CuInSnO4 (Imma)

The starting structure is that of Cd2SnO4 (Fd-3m), with Cd replaced by equal parts of Cu and In in one ordered arrangement.

How was it computed?
PBEsol: plane-wave DFT (VASP), gave the structure
SevenNet-0: machine-learned potential, relaxed for itself

Computing times, on virtual CPUs of a shared server
Method | k-points | One run
PBEsol (VASP) | 7×7×7 | 3.5 min on 16 CPUs
SevenNet-0 | n/a | under 1 s on 1 CPU
One run is the wall time to compute the 14-atom cell from scratch, at fixed geometry with those k-points, plus any analysis of its bands, orbitals and charges, which differs between methods.

The density of states is a broadened average over interpolated bands, and can be 20% or more from the value at the Fermi level itself. PBEsol often misses the gap of magnetic compounds like this one. The spins were started parallel, and another order may lie lower.

Where are the atoms?
The crystal is orthorhombic (Imma). Its primitive cell in fractional coordinates:
a, b, c = 6.357, 6.357, 6.357 Å; α, β, γ = 123.3°, 119.24°, 87.84°
O 0.2924 0.7603 0.5321
O 0.7282 0.7603 0.9679
O 0.7593 0.7666 0.5072
O 0.7593 0.2521 0.9928
O 0.7076 0.2397 0.4679
O 0.2718 0.2397 0.0321
O 0.2407 0.2334 0.4928
O 0.2407 0.7479 0.0072
Cu 0.5 0 0
Cu 0.5 0.5 0.5
In 0 0 0
In 0.5 0 0.5
Sn 0.9017 0.6517 0.25
Sn 0.0983 0.3483 0.75

What is known of its stability?
At 0 K, SevenNet-0 finds almost no stiffness against one strain.

What does the calculation predict?
Method | Formation energy (eV/atom) | Spin moment per atom (μB) | Volume per atom (Å³) | Density of states within 0.4 eV of E_F (states/eV per atom)
PBEsol | −1.257 | 0.03 | 12.70 | 0.22
SevenNet-0 | −1.208 | n/a | 13.32 | n/a

It has no band gap in PBEsol, and the states at the Fermi level are mainly Cu d and O p.